Relaxed structures: Ba4Cu4TeSSe4

In Ba4Cu4TeSSe4, every Ba atom was replaced by Ca, Sr or Pb. Each began in the structure of Ba4Cu4TeSSe4, and the atoms and the lattice relaxed within its symmetry.

Ba4Cu4TeSSe4 (P-1), relaxed in r2SCAN (VASP):
{"group": "P-1", "cell": {"a": 6.624, "b": 7.371, "c": 8.547, "alpha": 107.21, "beta": 107.66, "gamma": 100.69}, "sites": [["Ba", "2i", 0.2006, 0.3333, 0.8661], ["Ba", "2i", 0.2189, 0.3225, 0.3991], ["Cu", "2i", 0.3467, 0.9317, 0.5698], ["Cu", "2i", 0.3852, 0.9227, 0.0789], ["S", "1b", 0, 0, 0.5], ["Se", "2i", 0.3518, 0.7255, 0.7627], ["Se", "2i", 0.3629, 0.7225, 0.2731], ["Te", "1a", 0, 0, 0]]}

Ba4Cu4TeSSe4 (P-1), relaxed in PBEsol (VASP):
{"group": "P-1", "cell": {"a": 6.513, "b": 7.256, "c": 8.416, "alpha": 107.22, "beta": 107.8, "gamma": 100.24}, "sites": [["Ba", "2i", 0.2036, 0.3332, 0.8671], ["Ba", "2i", 0.2207, 0.3232, 0.4001], ["Cu", "2i", 0.3476, 0.9308, 0.5683], ["Cu", "2i", 0.3871, 0.9212, 0.0802], ["S", "1b", 0, 0, 0.5], ["Se", "2i", 0.3545, 0.7254, 0.7643], ["Se", "2i", 0.3623, 0.721, 0.2735], ["Te", "1a", 0, 0, 0]]}

Ca4Cu4TeSSe4 (P-1), relaxed in PBEsol (VASP):
{"group": "P-1", "cell": {"a": 5.823, "b": 7.176, "c": 8.299, "alpha": 105.9, "beta": 93.68, "gamma": 111.74}, "sites": [["Ca", "2i", 0.1588, 0.3328, 0.8198], ["Ca", "2i", 0.1715, 0.326, 0.3516], ["Cu", "2i", 0.3144, 0.8131, 0.964], ["Cu", "2i", 0.3674, 0.0051, 0.6246], ["S", "1b", 0, 0, 0.5], ["Se", "2i", 0.3318, 0.6793, 0.67], ["Se", "2i", 0.3385, 0.6618, 0.1818], ["Te", "1a", 0, 0, 0]]}

Sr4Cu4TeSSe4 (P-1), relaxed in PBEsol (VASP):
{"group": "P-1", "cell": {"a": 6.128, "b": 7.28, "c": 8.938, "alpha": 104.83, "beta": 96.18, "gamma": 113.0}, "sites": [["Cu", "2i", 0.3593, 0.0169, 0.6173], ["Cu", "2i", 0.3922, 0.9881, 0.1349], ["S", "1b", 0, 0, 0.5], ["Se", "2i", 0.3347, 0.6905, 0.659], ["Se", "2i", 0.343, 0.6631, 0.1755], ["Sr", "2i", 0.1653, 0.3529, 0.8237], ["Sr", "2i", 0.1749, 0.3288, 0.3488], ["Te", "1a", 0, 0, 0]]}

Pb4Cu4TeSSe4 (P-1), relaxed in PBEsol (VASP):
{"group": "P-1", "cell": {"a": 6.439, "b": 7.224, "c": 8.095, "alpha": 110.61, "beta": 101.02, "gamma": 107.67}, "sites": [["Cu", "2i", 0.2169, 0.6275, 0.5673], ["Cu", "2i", 0.3046, 0.8324, 0.926], ["Pb", "2i", 0.2011, 0.0654, 0.401], ["Pb", "2i", 0.3202, 0.4797, 0.1332], ["S", "1h", 0.5, 0.5, 0.5], ["Se", "2i", 0.0494, 0.4425, 0.7421], ["Se", "2i", 0.4499, 0.0283, 0.7456], ["Te", "1a", 0, 0, 0]]}

Pb4Cu4TeSSe4 (P-1), held on the lattice of Ba4Cu4TeSSe4, relaxed in r2SCAN (VASP):
{"group": "P-1", "cell": {"a": 6.623, "b": 7.369, "c": 8.546, "alpha": 107.21, "beta": 107.64, "gamma": 100.7}, "sites": [["Cu", "2i", 0.3751, 0.9376, 0.5795], ["Cu", "2i", 0.3929, 0.9052, 0.0715], ["Pb", "2i", 0.1243, 0.3144, 0.8384], ["Pb", "2i", 0.1552, 0.3124, 0.3846], ["S", "1b", 0, 0, 0.5], ["Se", "2i", 0.3204, 0.7204, 0.7506], ["Se", "2i", 0.3484, 0.7204, 0.2696], ["Te", "1a", 0, 0, 0]]}

Pb4Cu4TeSSe4 (P-1), held on the lattice of Ba4Cu4TeSSe4, relaxed in PBEsol (VASP):
{"group": "P-1", "cell": {"a": 6.513, "b": 7.256, "c": 8.415, "alpha": 107.21, "beta": 107.79, "gamma": 100.24}, "sites": [["Cu", "2i", 0.3679, 0.9372, 0.5752], ["Cu", "2i", 0.3973, 0.9049, 0.0741], ["Pb", "2i", 0.1406, 0.322, 0.8433], ["Pb", "2i", 0.1716, 0.3169, 0.3905], ["S", "1b", 0, 0, 0.5], ["Se", "2i", 0.3246, 0.7204, 0.7514], ["Se", "2i", 0.3533, 0.7168, 0.2704], ["Te", "1a", 0, 0, 0]]}
